Relaxed structures: YScAlN3

A uniaxial stress strained YScAlN3 along [1-100]. Positive strain is tensile. The atoms and the rest of the lattice relaxed, so that the only stress is the imposed one.

YScAlN3 (P3m1), -0.8% uniaxial strain along [1-100], relaxed in PBE (Quantum ESPRESSO):
{"group": "Cm", "cell": {"a": 5.514, "b": 3.22, "c": 7.78, "beta": 90.27}, "sites": [["Al", "2a", 0.4993, 0.5, 0.9939], ["N", "2a", 0.001, 0, 0.5137], ["N", "2a", 0.1691, 0.5, 0.8472], ["N", "2a", 0.3304, 0, 0.1369], ["Sc", "2a", 0.3348, 0, 0.6826], ["Y", "2a", 0.1654, 0.5, 0.3256]]}

YScAlN3 (P3m1), +0.8% uniaxial strain along [1-100], relaxed in PBE (Quantum ESPRESSO):
{"group": "Cm", "cell": {"a": 5.603, "b": 3.199, "c": 7.765, "beta": 90.31}, "sites": [["Al", "2a", 0.4991, 0.5, 0.994], ["N", "2a", 0.0011, 0, 0.5136], ["N", "2a", 0.1636, 0.5, 0.1371], ["N", "2a", 0.336, 0, 0.847], ["Sc", "2a", 0.1681, 0.5, 0.6826], ["Y", "2a", 0.3321, 0, 0.3257]]}

YScAlN3 (P3m1), +1.6% uniaxial strain along [1-100], relaxed in PBE (Quantum ESPRESSO):
{"group": "Cm", "cell": {"a": 5.648, "b": 3.188, "c": 7.76, "beta": 90.63}, "sites": [["Al", "2a", 0.4982, 0.5, 0.9941], ["N", "2a", 0.0022, 0, 0.5134], ["N", "2a", 0.1606, 0.5, 0.1373], ["N", "2a", 0.3388, 0, 0.8467], ["Sc", "2a", 0.1694, 0.5, 0.6827], ["Y", "2a", 0.3308, 0, 0.3258]]}

YScAlN3 (P3m1), +1.6% uniaxial strain along [1-100], other dimensions held, relaxed in PBE (Quantum ESPRESSO):
{"group": "Cm", "cell": {"a": 5.648, "b": 3.209, "c": 7.772, "beta": 90.0}, "sites": [["Al", "2a", 0.4989, 0.5, 0.9941], ["N", "2a", 0.0013, 0, 0.5133], ["N", "2a", 0.1633, 0.5, 0.1374], ["N", "2a", 0.3363, 0, 0.8467], ["Sc", "2a", 0.1682, 0.5, 0.6826], ["Y", "2a", 0.3321, 0, 0.3258]]}
